Relaxed structures: SnSi3

In SnSi3, one Sn atom in 6 (site 3 of 3) was replaced by Al, Ga or As. All runs used one cell of 24 atoms, in which the atoms and the lattice relaxed.

Al substituting for Sn (site 3 of 3) in SnSi3 (R3), 1 in 6, relaxed in PBE (VASP):
24
Lattice="-6.9579 0 0 3.4789 6.0257 0 0 -4.0171 -13.3761" pbc="T T T"
Sn 0 0 -13.047
Sn -3.479 2.009 -13.041
Si -3.479 -2.009 -12.909
Si -3.479 -2.009 -10.442
Si 0 0 -10.424
Sn -3.479 2.009 -10.264
Si -1.244 -1.822 -9.561
Si -4.758 -0.166 -9.561
Si -0.956 1.988 -9.561
Si -1.125 -1.824 -7.191
Si -4.815 -0.062 -7.191
Si -1.017 1.887 -7.191
Sn -3.479 2.009 -6.332
Si 0 0 -6.192
Sn 0 4.017 -6.145
Si 0 0 -3.723
Si -3.479 2.009 -3.707
Al 0 4.017 -3.497
Si -4.671 0.105 -2.943
Si -1.234 1.928 -2.943
Si 2.426 3.993 -2.943
Si -4.561 0.184 -0.568
Si -1.358 1.984 -0.568
Si -4.518 3.858 -0.568

Ga substituting for Sn (site 3 of 3) in SnSi3 (R3), 1 in 6, relaxed in PBE (VASP):
24
Lattice="-6.9469 0 0 3.4734 6.0162 0 0 -4.0108 -13.3697" pbc="T T T"
Sn 0 0 -13.036
Sn -3.473 2.005 -13.039
Si -3.473 -2.005 -12.907
Si -3.473 -2.005 -10.44
Si 0 0 -10.416
Sn -3.473 2.005 -10.26
Si -1.243 -1.819 -9.555
Si -4.749 -0.167 -9.555
Si -0.954 1.987 -9.555
Si -1.124 -1.821 -7.185
Si -4.807 -0.063 -7.185
Si -1.016 1.884 -7.185
Sn -3.473 2.005 -6.327
Si 0 0 -6.186
Sn 0 4.011 -6.133
Si 0 0 -3.72
Si -3.473 2.005 -3.705
Ga 0 4.011 -3.504
Si -4.648 0.081 -2.945
Si -1.219 1.95 -2.945
Si 2.394 3.985 -2.945
Si -4.551 0.18 -0.57
Si -1.354 1.985 -0.57
Si -4.516 3.852 -0.57

As substituting for Sn (site 3 of 3) in SnSi3 (R3), 1 in 6, relaxed in PBE (VASP):
24
Lattice="-7.0057 0 0 3.5029 6.0671 0 0 -4.0447 -13.2198" pbc="T T T"
Sn 0 0 -12.881
Sn -3.503 2.022 -12.934
Si -3.503 -2.022 -12.8
Si -3.503 -2.022 -10.327
Si 0 0 -10.263
Sn -3.503 2.022 -10.147
Si -1.26 -1.842 -9.452
Si -4.781 -0.171 -9.452
Si -0.965 2.012 -9.452
Si -1.103 -1.843 -7.069
Si -4.858 -0.033 -7.069
Si -1.045 1.876 -7.069
Sn -3.503 2.022 -6.281
Sn 0 4.045 -6.168
Si 0 0 -6.126
Si 0 0 -3.698
Si -3.503 2.022 -3.69
As 0 4.045 -3.498
Si -4.704 0.115 -2.894
Si -1.25 1.936 -2.894
Si 2.451 4.016 -2.894
Si -4.583 0.162 -0.527
Si -1.352 2.017 -0.527
Si -4.574 3.888 -0.527
